Relaxed structures from a DFT study of 3C-SiC (F-43m) with N on 3.12% of the C sites (1.5×10²¹ cm⁻³); periodic array of neutral dopants, at the undoped r2SCAN lattice

They can include metastable forms, forms that only their symmetry keeps from distorting, and reference structures, such as a clean host or a free molecule. Many lattices were held, and may come from another functional.

A doped cell (31 C, 1 N and 32 Si atoms), relaxed in r2SCAN on the undoped crystal's lattice:
64
Lattice="8.7134 0 0 0 8.7134 0 0 0 8.7134" pbc="T T T"
Si 8.701 0.013 0.017
Si 2.182 2.18 0.002
Si 6.54 2.175 0.005
Si 0.003 4.35 0.002
Si 4.358 4.356 0.005
Si 2.197 6.518 0.017
Si 6.534 6.533 0.002
Si 4.364 8.711 0.002
C 1.096 1.075 1.079
C 5.449 1.086 1.09
C 3.269 3.265 1.09
C 7.629 3.266 1.09
C 5.45 5.445 1.09
C 1.088 5.455 1.079
C 3.259 7.626 1.079
C 7.639 7.618 1.079
Si 6.54 0.001 2.178
Si 0 2.174 2.178
Si 4.36 2.176 2.18
Si 2.185 4.356 2.178
Si 6.538 4.354 2.18
Si 0.003 6.533 2.184
Si 4.358 6.529 2.178
Si 2.182 8.711 2.184
C 3.269 1.086 3.269
C 7.629 1.086 3.269
C 1.092 3.265 3.269
C 5.449 3.265 3.269
C 3.269 5.445 3.269
C 7.629 5.445 3.269
C 1.093 7.622 3.269
C 5.449 7.622 3.269
Si 4.358 0.001 4.36
Si 2.185 2.174 4.36
Si 6.538 2.176 4.358
Si 0 4.356 4.36
Si 4.36 4.354 4.358
Si 2.182 6.533 4.355
Si 6.54 6.529 4.36
Si 0.003 8.711 4.354
C 5.449 1.086 5.449
C 3.269 3.266 5.449
C 7.629 3.265 5.449
C 5.449 5.445 5.449
C 1.088 1.075 5.459
C 1.096 5.455 5.459
C 3.259 7.618 5.459
C 7.639 7.626 5.459
Si 2.196 0.013 6.522
Si 0.003 2.18 6.537
Si 4.358 2.174 6.533
Si 2.182 4.351 6.537
Si 6.54 4.356 6.533
Si 4.364 6.533 6.537
Si 8.701 6.518 6.521
Si 6.534 8.711 6.537
C 3.259 1.075 7.63
C 7.639 1.075 7.622
C 1.093 3.265 7.626
C 5.449 3.265 7.626
C 3.259 5.455 7.622
C 7.639 5.455 7.63
N 1.092 7.622 7.626
C 5.449 7.622 7.626
